Tetragonal V3GeSi5 from first principles

This crystal was built from W3GeSi5 (I4mm; itself made from WSi2 by substitution) by replacing W by V.

The geometry is from r2SCAN (VASP, 500 eV cutoff) under symmetry constraints. Values from PBEsol (VASP) and the machine-learned potential SevenNet-l3i5 follow a separate relaxation.

Computing times, on virtual CPUs of a shared Intel Xeon server
Method | k-points | One run
r2SCAN (VASP) | 9×9×9 | 3.7 min on 2 CPUs
PBEsol (VASP) | 9×9×9 | 3.2 min on 1 CPU
MVS (VASP) | 9×9×9 | 2.8 min on 2 CPUs
r2SCAN+rVV10 (VASP) | 9×9×9 | 6 min on 1 CPU
SevenNet-l3i5 | n/a | under 1 s on 1 CPU
One run is the wall time to compute the 9-atom cell from scratch, at fixed geometry with those k-points, plus any analysis of its bands, orbitals and charges, which differs between methods.

The density of states is a broadened average over interpolated bands, and can be 20% or more from the value at the Fermi level itself.

The crystal is tetragonal (I4mm). Its primitive cell in extended XYZ format, in Å:
9
Lattice="0 -3.144 0 -3.144 0 0 1.572 -1.572 -11.7301" pbc="T T T"
Si 0 -3.144 -2.562
Si -1.572 -1.572 -6.619
Si -1.572 -1.572 -9.137
Si 0 -3.144 -10.448
Si -1.572 -1.572 -1.26
Ge 0 -3.144 -5.194
V -1.572 -1.572 -11.719
V -1.572 -1.572 -3.854
V 0 -3.144 -7.857

Property | Method and value
Formation energy (eV/atom) | r2SCAN gives −0.321, PBEsol gives −0.464, SevenNet-l3i5 gives −0.361
Volume per atom (Å³) | r2SCAN gives 12.88, PBEsol gives 12.81, SevenNet-l3i5 gives 13.21
Bulk modulus (GPa) | SevenNet-l3i5 gives 187
Density of states at E_F (states/eV per atom) | r2SCAN gives 0.39, PBEsol gives 0.41

It has no band gap in r2SCAN, and the states at the Fermi level are mainly V d.

At 0 K, SevenNet-l3i5 finds no imaginary vibration in a supercell of 36 atoms.